InGaLu2O6 (C2/m)

InGaLu2O6 was modelled from GaAlO3 (Cmcm; itself made from Ga2O3 by substitution) by replacing Al by Lu, then replacing 50% of the Ga by In in an ordered pattern.

HSE06: hybrid DFT (VASP), gave the structure
r2SCAN: meta-GGA DFT (VASP), relaxed for itself
MACE-MPA-0: machine-learned potential, relaxed for itself

Computing times, on virtual CPUs of a shared Intel Xeon server
Method | k-points | One run
HSE06 (VASP) | 4×4×2 | 70 min on 16 CPUs
r2SCAN (VASP) | 8×8×3 | 2.5 min on 6 CPUs
LAK (VASP) | 8×8×3 | 6.7 min on 4 CPUs
TM (VASP) | 8×8×3 | 5.1 min on 4 CPUs
MACE-MPA-0 | n/a | under 1 s on 1 CPU
One run is the wall time to compute the 10-atom cell from scratch, at fixed geometry with those k-points, plus any analysis of its bands, orbitals and charges, which differs between methods. Semilocal runs correct the energies, forces and stresses of HSE06 (VASP) for a coarse k-mesh, and a single run's time leaves them out.

The HSE06 k-mesh is coarse, which can put its gap about 0.1 eV off.

The crystal is monoclinic (C2/m). Its primitive cell in extended XYZ format, in Å:
10
Lattice="1.5571 -5.0253 0.0693 1.5571 5.0253 -0.0693 0 -0.101 7.2482" pbc="T T T"
O 1.557 1.313 3.174
O 1.557 -1.414 4.075
O 1.557 -1.565 6.805
O 1.557 1.464 0.443
O 1.557 4.121 1.857
O 1.557 -4.222 5.391
Lu 1.557 2.386 5.329
Lu 1.557 -2.487 1.919
In 0 0 0
Ga 0 -0.051 3.624

Lu has 8 O at 2.22 to 2.57 Å; In has 6 O at 2.13 to 2.18 Å; Ga has 6 O at 1.90 to 2.12 Å.

At 0 K, PBEsol in the program VASP finds no imaginary vibration at the zone centre. Its HSE06 energy of mixing from GaLuO3 and InLuO3 in the Cmcm structure is +12 meV/atom.

Band gap (eV): HSE06 gives 4.57, r2SCAN gives 3.54
Formation energy (eV/atom): HSE06 gives −2.684, r2SCAN gives −2.867, MACE-MPA-0 gives −2.766
Volume per atom (Å³): HSE06 gives 11.34, r2SCAN gives 11.33, MACE-MPA-0 gives 11.47
Bulk modulus (GPa): MACE-MPA-0 gives 168
Harmonic-mean electron mass (m_e): r2SCAN gives 0.311
Shear modulus (GPa): MACE-MPA-0 gives 70

In HSE06 the gap is nearly direct.